Relaxed structures: C4H9PO4S

A uniaxial stress strained C4H9PO4S along [001]. Positive strain is tensile. The atoms and the rest of the lattice relaxed, so that the only stress is the imposed one.

C4H9PO4S (Pc), relaxed in r2SCAN+D3(BJ):
{"group": "Pc", "cell": {"a": 7.075, "b": 5.106, "c": 13.031, "beta": 120.93}, "sites": [["C", "2a", 0.2238, 0.4834, 0.5005], ["C", "2a", 0.3808, 0.3276, 0.4773], ["C", "2a", 0.3948, 0.3097, 0.7774], ["C", "2a", 0.5158, 0.4885, 0.2459], ["H", "2a", 0.0012, 0.3816, 0.1769], ["H", "2a", 0.0063, 0.0685, 0.6754], ["H", "2a", 0.1174, 0.3484, 0.5129], ["H", "2a", 0.1197, 0.4041, 0.919], ["H", "2a", 0.3769, 0.0389, 0.377], ["H", "2a", 0.6003, 0.3551, 0.322], ["H", "2a", 0.6394, 0.4143, 0.7331], ["H", "2a", 0.6899, 0.1453, 0.1384], ["H", "2a", 0.7854, 0.1569, 0.9999], ["O", "2a", 0.1997, 0.3488, 0.7491], ["O", "2a", 0.2757, 0.138, 0.4007], ["O", "2a", 0.5074, 0.1118, 0.8356], ["O", "2a", 0.5773, 0.3729, 0.5229], ["P", "2a", 0.8734, 0.1551, 0.1238], ["S", "2a", 0.3445, 0.2807, 0.1196]]}

C4H9PO4S (Pc), +1% uniaxial strain along [001], relaxed in r2SCAN+D3(BJ):
{"group": "Pc", "cell": {"a": 7.101, "b": 5.069, "c": 13.178, "beta": 121.19}, "sites": [["C", "2a", 0.2246, 0.4821, 0.501], ["C", "2a", 0.3812, 0.3269, 0.4776], ["C", "2a", 0.3947, 0.309, 0.7775], ["C", "2a", 0.5153, 0.491, 0.245], ["H", "2a", 0.0008, 0.3814, 0.1766], ["H", "2a", 0.0047, 0.0715, 0.6753], ["H", "2a", 0.1193, 0.4043, 0.9204], ["H", "2a", 0.1194, 0.3443, 0.513], ["H", "2a", 0.3779, 0.0393, 0.3774], ["H", "2a", 0.6016, 0.3558, 0.32], ["H", "2a", 0.6372, 0.409, 0.732], ["H", "2a", 0.6893, 0.1446, 0.1379], ["H", "2a", 0.7846, 0.1552, 0.0009], ["O", "2a", 0.2004, 0.3504, 0.7495], ["O", "2a", 0.2765, 0.1372, 0.4009], ["O", "2a", 0.5072, 0.1101, 0.8358], ["O", "2a", 0.5776, 0.3731, 0.5231], ["P", "2a", 0.8724, 0.1538, 0.1237], ["S", "2a", 0.345, 0.2813, 0.1197]]}

C4H9PO4S (Pc), +1% uniaxial strain along [001], relaxed in rVV10:
{"group": "Pc", "cell": {"a": 7.129, "b": 5.126, "c": 13.288, "beta": 122.06}, "sites": [["C", "2a", 0.2222, 0.4852, 0.499], ["C", "2a", 0.3805, 0.3282, 0.4781], ["C", "2a", 0.396, 0.3128, 0.7774], ["C", "2a", 0.5183, 0.4873, 0.2467], ["H", "2a", 0.0047, 0.3743, 0.1771], ["H", "2a", 0.0057, 0.0782, 0.6752], ["H", "2a", 0.1141, 0.3505, 0.5098], ["H", "2a", 0.1173, 0.4003, 0.9177], ["H", "2a", 0.3755, 0.0389, 0.3784], ["H", "2a", 0.6044, 0.3513, 0.322], ["H", "2a", 0.6423, 0.4141, 0.7352], ["H", "2a", 0.6902, 0.1403, 0.1386], ["H", "2a", 0.7793, 0.1499, 0.9996], ["O", "2a", 0.1994, 0.3561, 0.7491], ["O", "2a", 0.274, 0.1346, 0.4017], ["O", "2a", 0.5077, 0.1107, 0.8345], ["O", "2a", 0.5795, 0.3743, 0.5244], ["P", "2a", 0.8729, 0.148, 0.1237], ["S", "2a", 0.3455, 0.2777, 0.1191]]}

C4H9PO4S (Pc), +2% uniaxial strain along [001], relaxed in r2SCAN+D3(BJ):
{"group": "Pc", "cell": {"a": 7.115, "b": 5.042, "c": 13.309, "beta": 121.58}, "sites": [["C", "2a", 0.2244, 0.4799, 0.5012], ["C", "2a", 0.3813, 0.3262, 0.4778], ["C", "2a", 0.3956, 0.3083, 0.7777], ["C", "2a", 0.5159, 0.4936, 0.2444], ["H", "2a", 0.0013, 0.3804, 0.1763], ["H", "2a", 0.0037, 0.0745, 0.6749], ["H", "2a", 0.1177, 0.4055, 0.9213], ["H", "2a", 0.12, 0.3399, 0.5128], ["H", "2a", 0.378, 0.0394, 0.3777], ["H", "2a", 0.6042, 0.3569, 0.3186], ["H", "2a", 0.6364, 0.4038, 0.7314], ["H", "2a", 0.6889, 0.1441, 0.1377], ["H", "2a", 0.7822, 0.1532, 0.0015], ["O", "2a", 0.2019, 0.3527, 0.7505], ["O", "2a", 0.2767, 0.1357, 0.4013], ["O", "2a", 0.5076, 0.108, 0.8359], ["O", "2a", 0.5777, 0.3742, 0.5233], ["P", "2a", 0.8713, 0.1523, 0.1235], ["S", "2a", 0.3448, 0.2829, 0.1196]]}

C4H9PO4S (Pc), +2% uniaxial strain along [001], relaxed in rVV10:
{"group": "Pc", "cell": {"a": 7.141, "b": 5.097, "c": 13.363, "beta": 122.04}, "sites": [["C", "2a", 0.1584, 0.3124, 0.2777], ["C", "2a", 0.5759, 0.3277, 0.9782], ["C", "2a", 0.7766, 0.483, 0.9992], ["C", "2a", 0.9732, 0.4895, 0.7461], ["H", "2a", 0.034, 0.3519, 0.8205], ["H", "2a", 0.223, 0.1476, 0.5002], ["H", "2a", 0.3454, 0.0816, 0.175], ["H", "2a", 0.3487, 0.3729, 0.6769], ["H", "2a", 0.3815, 0.039, 0.8786], ["H", "2a", 0.587, 0.1394, 0.6383], ["H", "2a", 0.722, 0.4016, 0.4187], ["H", "2a", 0.8273, 0.4092, 0.2345], ["H", "2a", 0.9046, 0.3458, 0.0097], ["O", "2a", 0.1613, 0.109, 0.3348], ["O", "2a", 0.2993, 0.3585, 0.2502], ["O", "2a", 0.4692, 0.3756, 0.0244], ["O", "2a", 0.5298, 0.1333, 0.9019], ["P", "2a", 0.3753, 0.1461, 0.6236], ["S", "2a", 0.8928, 0.2791, 0.619]]}

C4H9PO4S (Pc), +3% uniaxial strain along [001], relaxed in r2SCAN+D3(BJ):
{"group": "Pc", "cell": {"a": 7.122, "b": 5.019, "c": 13.439, "beta": 122.0}, "sites": [["C", "2a", 0.2238, 0.4767, 0.5014], ["C", "2a", 0.3811, 0.3253, 0.4779], ["C", "2a", 0.3966, 0.3073, 0.778], ["C", "2a", 0.5167, 0.4969, 0.2437], ["H", "2a", 0.0019, 0.3792, 0.1763], ["H", "2a", 0.0028, 0.0774, 0.6748], ["H", "2a", 0.115, 0.4082, 0.922], ["H", "2a", 0.1205, 0.3342, 0.5127], ["H", "2a", 0.3781, 0.0397, 0.3779], ["H", "2a", 0.6075, 0.3589, 0.3172], ["H", "2a", 0.6358, 0.3977, 0.7306], ["H", "2a", 0.6881, 0.1434, 0.1373], ["H", "2a", 0.7805, 0.1512, 0.0021], ["O", "2a", 0.2038, 0.3552, 0.7519], ["O", "2a", 0.2768, 0.1336, 0.4017], ["O", "2a", 0.5081, 0.1052, 0.8358], ["O", "2a", 0.5778, 0.3756, 0.5233], ["P", "2a", 0.8704, 0.1508, 0.1234], ["S", "2a", 0.3444, 0.2853, 0.1194]]}

C4H9PO4S (Pc), +3% uniaxial strain along [001], relaxed in rVV10:
{"group": "Pc", "cell": {"a": 7.151, "b": 5.068, "c": 13.356, "beta": 121.45}, "sites": [["C", "2a", 0.1582, 0.3116, 0.278], ["C", "2a", 0.5764, 0.3267, 0.9784], ["C", "2a", 0.7776, 0.4804, 0.9995], ["C", "2a", 0.9714, 0.4924, 0.7454], ["H", "2a", 0.0282, 0.3531, 0.819], ["H", "2a", 0.2255, 0.1458, 0.5008], ["H", "2a", 0.346, 0.0846, 0.1746], ["H", "2a", 0.3473, 0.372, 0.6768], ["H", "2a", 0.3815, 0.0395, 0.8787], ["H", "2a", 0.5866, 0.1395, 0.6378], ["H", "2a", 0.7258, 0.4033, 0.4195], ["H", "2a", 0.8266, 0.4036, 0.2336], ["H", "2a", 0.904, 0.3408, 0.0096], ["O", "2a", 0.1609, 0.1062, 0.3349], ["O", "2a", 0.3005, 0.361, 0.2518], ["O", "2a", 0.4699, 0.3761, 0.0248], ["O", "2a", 0.53, 0.1319, 0.9021], ["P", "2a", 0.3756, 0.1448, 0.6233], ["S", "2a", 0.893, 0.2809, 0.6188]]}

C4H9PO4S (Pc), +3% uniaxial strain along [001], other dimensions held, relaxed in r2SCAN+D3(BJ):
{"group": "Pc", "cell": {"a": 7.147, "b": 5.097, "c": 13.441, "beta": 121.72}, "sites": [["C", "2a", 0.2266, 0.4737, 0.5018], ["C", "2a", 0.3832, 0.323, 0.4785], ["C", "2a", 0.3927, 0.3045, 0.7768], ["C", "2a", 0.5138, 0.4999, 0.7441], ["H", "2a", 0.002, 0.3847, 0.1752], ["H", "2a", 0.0035, 0.0664, 0.6742], ["H", "2a", 0.1195, 0.4127, 0.9227], ["H", "2a", 0.1229, 0.3342, 0.5129], ["H", "2a", 0.3782, 0.0407, 0.3777], ["H", "2a", 0.6009, 0.364, 0.3175], ["H", "2a", 0.6351, 0.3978, 0.7325], ["H", "2a", 0.6914, 0.1515, 0.1383], ["H", "2a", 0.7812, 0.1584, 0.0023], ["O", "2a", 0.1986, 0.3474, 0.748], ["O", "2a", 0.2779, 0.1374, 0.401], ["O", "2a", 0.5053, 0.1081, 0.836], ["O", "2a", 0.5795, 0.369, 0.5248], ["P", "2a", 0.872, 0.1586, 0.1235], ["S", "2a", 0.3455, 0.292, 0.1195]]}

C4H9PO4S (Pc), +3% uniaxial strain along [001], other dimensions held, relaxed in rVV10:
{"group": "Pc", "cell": {"a": 7.166, "b": 5.154, "c": 13.429, "beta": 121.67}, "sites": [["C", "2a", 0.1598, 0.3087, 0.2768], ["C", "2a", 0.5753, 0.3243, 0.9789], ["C", "2a", 0.7759, 0.4769, 0], ["C", "2a", 0.9747, 0.4964, 0.7457], ["H", "2a", 0.0346, 0.3595, 0.8193], ["H", "2a", 0.2246, 0.1518, 0.501], ["H", "2a", 0.3447, 0.0744, 0.1743], ["H", "2a", 0.3454, 0.3763, 0.6758], ["H", "2a", 0.3812, 0.0403, 0.8787], ["H", "2a", 0.5851, 0.1469, 0.6382], ["H", "2a", 0.7232, 0.4087, 0.4203], ["H", "2a", 0.8308, 0.4024, 0.2354], ["H", "2a", 0.9025, 0.3403, 0.0101], ["O", "2a", 0.164, 0.1088, 0.3348], ["O", "2a", 0.2987, 0.3542, 0.2482], ["O", "2a", 0.4699, 0.3706, 0.0256], ["O", "2a", 0.5283, 0.1347, 0.9019], ["P", "2a", 0.3741, 0.1517, 0.6233], ["S", "2a", 0.8921, 0.2885, 0.6191]]}
